Tetragonal MoCo2Fe from first principles

MoCo2Fe was derived from NbRu2Fe (P4/mmm) by replacing Ru by Co, then replacing Nb by Mo.

Method
We optimised the atoms and lattice with plane-wave PBEsol, keeping the symmetry. For comparison we relaxed it with the hybrid HISS and the machine-learned potential MACE-MPA-0.

Computing times, on virtual CPUs of a shared AMD EPYC server
Method | k-points | One run
PBEsol | 14×14×3 | 68 s on 1 CPU
r2SCAN | 14×14×3 | 55 s on 1 CPU
HISS | 11×11×3 | 59 s on 12 CPUs
MACE-MPA-0 | n/a | under 1 s on 1 CPU
PBEsol+DMFT (w2dynamics) | 24×24×10 | not given
One run is the wall time to compute the 8-atom cell from scratch, at fixed geometry with those k-points, plus any analysis of its bands, orbitals and charges, which differs between methods. DMFT's k-points and times are for primitive cells, which can have fewer atoms, and one run covers its bands and all the iterations of its loop.

HISS tends to make a metal's bands too wide and its moments too large, so a GGA is often nearer to measurement. HISS is a doubly range-separated hybrid on PBE, with exact exchange only at middle range. The density of states is a broadened average over interpolated bands, and can be 20% or more from the value at the Fermi level itself. Bulk MoCo2Fe was computed with one antiparallel order, which can lower its symmetry. At its relaxed geometry under PBEsol, the parallel order ends within 15 meV per magnetic atom, so the true order is left open.

Structure
The crystal is tetragonal (P4/mmm). Its 8-atom cell in fractional coordinates:
a, b, c = 2.721, 2.721, 12.74 Å; α, β, γ = 90°, 90°, 90°
Fe 0 0 0.25
Fe 0 0 0.75
Mo 0 0 0
Mo 0 0 0.5
Co 0.5 0.5 0.1398
Co 0.5 0.5 0.3602
Co 0.5 0.5 0.6398
Co 0.5 0.5 0.8602

Properties
Property | PBEsol | HISS | MACE-MPA-0
Formation energy (eV/atom) | 0.033 | n/a | 0.062
Volume per atom (Å³) | 11.79 | 12.76 | 12.27
Bulk modulus (GPa) | 247 | n/a | 217
Density of states within 0.4 eV of E_F (states/eV per atom) | 0.89 | 0.32 | n/a
Shear modulus (GPa) | 100 | n/a | 86
Debye temperature from elasticity (K) | 475 | n/a | 444

It has no band gap in PBEsol, and the states at the Fermi level are mainly Co d, Mo d and Fe d. It has none in HISS either. Dynamical mean-field theory (PBEsol+DMFT in w2dynamics; U = 7.3 eV and J = 0.88 eV on Co d; U = 6.6 eV and J = 0.82 eV on Fe d; U = 3.2 eV and J = 0.53 eV on Mo d) describes the paramagnet at 600 K. Such results depend on U and J. The paramagnet is a bad metal, in which d electrons of Fe scatter too strongly to form quasiparticles, so it has no mass enhancement. It has unscreened d moments of up to 2.2 μB.

Stability
At 0 K, PBEsol finds no imaginary vibration at the zone centre. In PBEsol it is unstable against its elements.